Computed properties of AuAlS2 (C2)

The starting structure is a calculated one from the Alexandria database (agm003033866).

Method
The geometry is from PBEsol (VASP, 500 eV cutoff) under symmetry constraints. Single-point runs followed with the hybrid HSE06 (VASP). Values from the machine-learned potential PET-OMAD-S follow a separate relaxation.

Computing times, on virtual CPUs of a shared Intel Xeon server
Method | k-points | One run
PBEsol (VASP) | 8×8×9 | not given
TASK (GPAW) | 8×8×9 | 4.5 min on 8 CPUs
PBE0 (VASP) | 3×3×3 | not given
HSE06 (VASP) | 8×8×8 | not given
PET-OMAD-S | n/a | under 1 s on 1 CPU
One run is the wall time to compute the 8-atom cell from scratch, at fixed geometry with those k-points, plus any analysis of its bands, orbitals and charges, which differs between methods. HSE06 (VASP) takes its exact exchange from every second k-point along each axis. Semilocal runs correct the energies, forces and stresses of PBE0 (VASP) for a coarse k-mesh, and a single run's time leaves them out.

The formation energy's elemental references include the S8 molecule. The thermal expansion is from quasi-harmonic theory to first order, for the perfect crystal. Against 85 measured crystals, PBEsol's mean coefficient was typically 8% off in insulators and 12% in metals, mostly too low, and one time in ten a quarter off or more. The phonons were computed in supercells, with k-meshes of their own. The learned potential's expansion is only a rough guide: typically 10% off PBEsol's, and at times a third or more.

Structure
The crystal is monoclinic, C2 (No. 5), with a = 8.521 Å, b = 9.196 Å, c = 6.093 Å, β = 133.8°. Its sites are Al 2a (0, 0.515, 0), 2b (0, 0.251, 1/2); S 4c (0.220, 0.662, 0.009), 4c (0.188, 0.362, 0.406); Au 4c (0.006, 0.000, 0.241).

Stability
At 0 K, PBEsol finds no imaginary vibration at the zone centre.

Properties
Band gap (eV): PBEsol gives 1.37, HSE06 gives 2.22
Formation energy (eV/atom): PBEsol gives −0.655, PET-OMAD-S gives −0.647
Volume per atom (Å³): PBEsol gives 21.53, PET-OMAD-S gives 21.65
Mean linear thermal expansion coefficient at 300 K (10⁻⁶/K): PBEsol gives 9.82, PET-OMAD-S gives 10.66

In PBEsol the gap is indirect; the valence edge is mainly Au d and S p. PBE0 typically makes a semiconductor's gap 0.5 eV too wide. The hybrid PBE0 in the program VASP disagrees on the band gap, giving 3.24 eV.